Magnetic moments of Sr2CoGaO5 (Fmmm)

The starting structure is that of Sr2MnGaO5 (C2/m), with Mn replaced by Co.

Method
VASP relaxed the atoms and the lattice in PBE+U, with PBE PAW potentials (O, Co, Ga_d, Sr_sv), a 520 eV cutoff, Gaussian smearing of 0.05 eV, U = 3.32 eV on Co d and 6×6×6 k-points along the computed cell's own vectors. r2SCAN was run once at that geometry, with no U, from the same starting spins. The spins are collinear and spin–orbit coupling is left out, so no moment has an orbital part. An atom's moment is the part within a sphere round it, so the atoms' moments needn't add up to the cell's. In a test, such moments on V to Ni lay typically 0.2 to 0.4 μB from measured ordered moments. In a test, a search of spin orders like the one below ended with antiparallel spins for three in four known antiferromagnets, and with parallel ones for seven in eight ferromagnets.

Computing times, on virtual CPUs of a shared Intel Xeon server
Method | k-points | Work | Runs | Total CPU time
PBE+U (VASP) | 6×6×6 | 1 cell of 18 atoms, relaxed | 20 | 55 h
r2SCAN (VASP) | 6×6×6 | 1 cell of 18 atoms, fixed geometry | 1 | 2.6 h
A total includes any relaxation, mostly from another method's geometry, and further runs for band edges, spin states, other properties or references, whose cells and meshes can differ.

The PBE+U formation energy is against the pure elements, each relaxed by the same method but with no U on Co. It includes the fitted corrections of Wang et al. (2021) that the Materials Project uses: −0.687 eV for each O and −1.638 eV for each Co. In a test on known compounds, such values lay typically 0.05 eV per atom from measured enthalpies, and over 0.18 in one case of ten. It doesn't show whether the crystal is stable against other compounds.

Structure
The crystal is orthorhombic (Fmmm). Its 18-atom cell in POSCAR format:
Sr2CoGaO5
1.0
3.8206 -7.9259 -0.0153
3.8206 7.9259 -0.0153
-3.8041 0 4.1307
O Co Ga Sr
10 2 2 4
Direct
0.7412 0.2588 0
0.2588 0.7412 0
0.25 0.75 0.5
0.75 0.25 0.5
0.6635 0.6635 0.327
0.3365 0.3365 0.673
0.8886 0.6749 0
0.1114 0.3251 0
0.3251 0.1114 0
0.6749 0.8886 0
0.5 0 0
0 0.5 0
0.6824 0.6824 0
0.3176 0.3176 0
0.9096 0.6271 0.5367
0.0904 0.3729 0.4633
0.3729 0.0904 0.4633
0.6271 0.9096 0.5367

Spin moments in μB, in the same order of atoms:
PBE+U: 0.00 0.00 0.00 0.00 0.00 0.00 −0.05 −0.05 0.05 0.05 2.94 −2.94 0.00 0.00 0.00 0.00 0.00 0.00
r2SCAN: 0.00 0.00 0.00 0.00 0.00 0.00 −0.05 −0.05 0.05 0.05 2.89 −2.89 0.00 0.00 0.00 0.00 0.00 0.00

Results
Property | Method and value
Net spin moment of the 18-atom cell | PBE+U gives 0.00 μB, r2SCAN gives 0.00 μB
Formation energy | PBE+U gives −2.424 eV/atom
Volume | PBE+U gives 13.85 Å³ per atom

In PBE+U the state given has antiparallel spins that cancel, and a gap at the computed k-points. Its spins started with sizes of 4 μB on Co. The crystal was first relaxed from a start with parallel spins, and one other pattern of signs was then tried at that geometry. That lay 4 meV per atom of Co below the first state, so it was relaxed in its turn and is the one given. The first had parallel spins, with a net moment of 5.73 μB for this cell. So small a difference leaves the true order open. The relaxation kept the symmetry of the atoms and their starting spins. Any distortions of under 0.02 Å were then averaged out. The crystal started in the space group C2/m and ended in Fmmm. That change may belong to this one state at 0 K, and need not be seen in a sample.